Computed properties of RbK2NaI4 (P2/m)

The starting structure is a calculated one from the Alexandria database (agm004781638).

Method
We optimised the atoms and lattice with plane-wave r2SCAN in our DFT code, keeping the symmetry. We then ran G0W0@r2SCAN (VASP) on the result. For comparison we relaxed it with PBEsol (our DFT code).

Computing times, on virtual CPUs of a shared AMD EPYC server
Method | k-points | One run
r2SCAN (our DFT code) | 3×5×3 | 57 s on 1 CPU
PBEsol (our DFT code) | 3×5×3 | 34 s on 1 CPU
rSCAN (VASP) | 3×5×3 | not given
TM (VASP) | 3×5×3 | not given
HSE06 (our DFT code) | 2×4×2 | 99 s on 1 CPU
HSE12s (VASP) | 2×4×2 | not given
G0W0@r2SCAN (VASP) | 2×3×2 | not given
QSGW (VASP) | 1×2×1 | not given
G0W0+BSE (VASP) | 3×5×3 | not given
One run is the wall time to compute the 8-atom cell from scratch, at fixed geometry with those k-points, plus any analysis of its bands, orbitals and charges, which differs between methods. Semilocal runs correct the energies, forces and stresses of HSE06 (our DFT code) and HSE12s (VASP) for a coarse k-mesh, and a single run's time leaves them out. The time of a method with +BSE in its name includes its semilocal bands and screening, but not the run whose gap it borrows.

The G0W0@r2SCAN gap is rough, as its basis and k-mesh aren't fully converged. Spin-orbit coupling is left out of the properties listed below, though the crystal holds I. The formation energy's elemental references include the I2 molecule.

Properties
Band gap (eV): r2SCAN gives 4.34, G0W0@r2SCAN gives 6.22, PBEsol gives 3.62
Formation energy (eV/atom): r2SCAN gives −1.754, PBEsol gives −1.562
Volume per atom (Å³): r2SCAN gives 43.57, PBEsol gives 41.96
Mean static permittivity: r2SCAN gives 6.7, PBEsol gives 7.0
Bulk modulus (GPa): PBEsol gives 13

In r2SCAN the gap is direct; the valence edge is mainly I p. QSGW tends to overestimate gaps. The self-consistent QSGW in the program VASP gives a band gap of 6.66 eV. Excitons were added by the Bethe-Salpeter equation (G0W0+BSE, in VASP), on PBEsol bands moved rigidly to the gap of G0W0@r2SCAN. The equation's k-mesh and limited bands can put its refractive index 5% off, or 10% near the absorption edge. Too narrow a borrowed gap puts the excitons too low by as much, and an index too high. In G0W0+BSE, the mean refractive index at 589 nm is 1.79.

Stability
At 0 K, r2SCAN finds no imaginary vibration at the zone centre.

Structure
The crystal is monoclinic (P2/m). Its primitive cell in JSON:
{"lattice_angstrom": [[8.5984, 0.0, -0.0035], [0.0, 4.9671, 0.0], [-2.8583, 0.0, 8.1623]], "species": ["Na", "K", "K", "Rb", "I", "I", "I", "I"], "fractional": [[0.0, 0.5, 0.5], [0.5, 0.5, 0.0], [0.5, 0.0, 0.5], [0.0, 0.0, 0.0], [0.2384, 0.0, 0.7309], [0.7616, 0.0, 0.2691], [0.2487, 0.5, 0.2673], [0.7513, 0.5, 0.7327]]}